Relaxed structures: Ta3Al5

One point defect at a time was put into Ta3Al5: Al vacancy (site 1 of 4); Ta vacancy (next to 10 Al and 2 Ta). The perfect cell has 32 atoms. Its lattice was held, and the atoms relaxed.

Ta3Al5 (Pmmm), relaxed in r2SCAN (VASP):
{"group": "Pmmm", "cell": {"a": 3.856, "b": 4.05, "c": 8.247}, "sites": [["Al", "1d", 0.5, 0, 0.5], ["Al", "1e", 0, 0.5, 0], ["Al", "1g", 0, 0.5, 0.5], ["Al", "2t", 0.5, 0.5, 0.2419], ["Ta", "1b", 0.5, 0, 0], ["Ta", "2q", 0, 0, 0.2673]]}

Ta3Al5 (Pmmm), relaxed in PBEsol (VASP):
{"group": "Pmmm", "cell": {"a": 3.834, "b": 4.053, "c": 8.239}, "sites": [["Al", "1a", 0, 0, 0], ["Al", "1c", 0, 0, 0.5], ["Al", "1h", 0.5, 0.5, 0.5], ["Al", "2s", 0.5, 0, 0.2412], ["Ta", "1f", 0.5, 0.5, 0], ["Ta", "2r", 0, 0.5, 0.2666]]}

A neutral Al vacancy (site 1 of 4) in Ta3Al5 (Pmmm), 32-atom cell, relaxed in r2SCAN (VASP):
{"group": "Fmmm", "cell": {"a": 8.1, "b": 15.425, "c": 16.494}, "sites": [["Al", "4b", 0, 0, 0.5], ["Al", "8c", 0, 0.25, 0.25], ["Al", "8h", 0, 0.2491, 0], ["Al", "8i", 0, 0, 0.2468], ["Al", "16k", 0.25, 0.125, 0.25], ["Al", "16m", 0, 0.1206, 0.1189], ["Al", "16m", 0, 0.1265, 0.3801], ["Ta", "16j", 0.25, 0.25, 0.1329], ["Ta", "16n", 0.2421, 0, 0.367], ["Ta", "16o", 0.2474, 0.123, 0]]}

A neutral Al vacancy (site 1 of 4) in Ta3Al5 (Pmmm), 32-atom cell, relaxed in PBEsol (VASP):
{"group": "Fmmm", "cell": {"a": 8.105, "b": 15.337, "c": 16.479}, "sites": [["Al", "4b", 0, 0, 0.5], ["Al", "8c", 0, 0.25, 0.25], ["Al", "8h", 0, 0.2486, 0], ["Al", "8i", 0, 0, 0.2461], ["Al", "16k", 0.25, 0.125, 0.25], ["Al", "16m", 0, 0.1189, 0.117], ["Al", "16m", 0, 0.1271, 0.38], ["Ta", "16j", 0.25, 0.25, 0.1325], ["Ta", "16n", 0.24, 0, 0.3674], ["Ta", "16o", 0.2492, 0.1233, 0]]}

A neutral Ta vacancy (next to 10 Al and 2 Ta) in Ta3Al5 (Pmmm), 32-atom cell, relaxed in r2SCAN (VASP):
{"group": "Fmm2", "cell": {"a": 8.1, "b": 15.425, "c": 16.494}, "sites": [["Al", "8b", 0.25, 0.25, 0.0002], ["Al", "8b", 0.25, 0.25, 0.249], ["Al", "8c", 0, 0.1201, 0.005], ["Al", "8c", 0, 0.1242, 0.4995], ["Al", "8d", 0.2482, 0, 0.251], ["Al", "8d", 0.2493, 0, 0.0005], ["Al", "16e", 0.2456, 0.1219, 0.1277], ["Al", "16e", 0.2495, 0.1249, 0.8711], ["Ta", "4a", 0, 0, 0.3813], ["Ta", "4a", 0, 0, 0.6159], ["Ta", "4a", 0, 0, 0.8846], ["Ta", "8c", 0, 0.1254, 0.7488], ["Ta", "8c", 0, 0.1272, 0.249], ["Ta", "8c", 0, 0.2493, 0.8843], ["Ta", "8c", 0, 0.2498, 0.1161]]}

A neutral Ta vacancy (next to 10 Al and 2 Ta) in Ta3Al5 (Pmmm), 32-atom cell, relaxed in PBEsol (VASP):
{"group": "Fmm2", "cell": {"a": 8.105, "b": 15.337, "c": 16.479}, "sites": [["Al", "8b", 0.25, 0.25, 0.0002], ["Al", "8b", 0.25, 0.25, 0.2488], ["Al", "8c", 0, 0.1199, 0.0052], ["Al", "8c", 0, 0.1242, 0.4994], ["Al", "8d", 0.2482, 0, 0.2511], ["Al", "8d", 0.2497, 0, 0.0003], ["Al", "16e", 0.2449, 0.1217, 0.1281], ["Al", "16e", 0.2494, 0.1252, 0.8708], ["Ta", "4a", 0, 0, 0.3805], ["Ta", "4a", 0, 0, 0.6164], ["Ta", "4a", 0, 0, 0.8841], ["Ta", "8c", 0, 0.1254, 0.7489], ["Ta", "8c", 0, 0.1274, 0.2493], ["Ta", "8c", 0, 0.2492, 0.8839], ["Ta", "8c", 0, 0.2499, 0.6165]]}
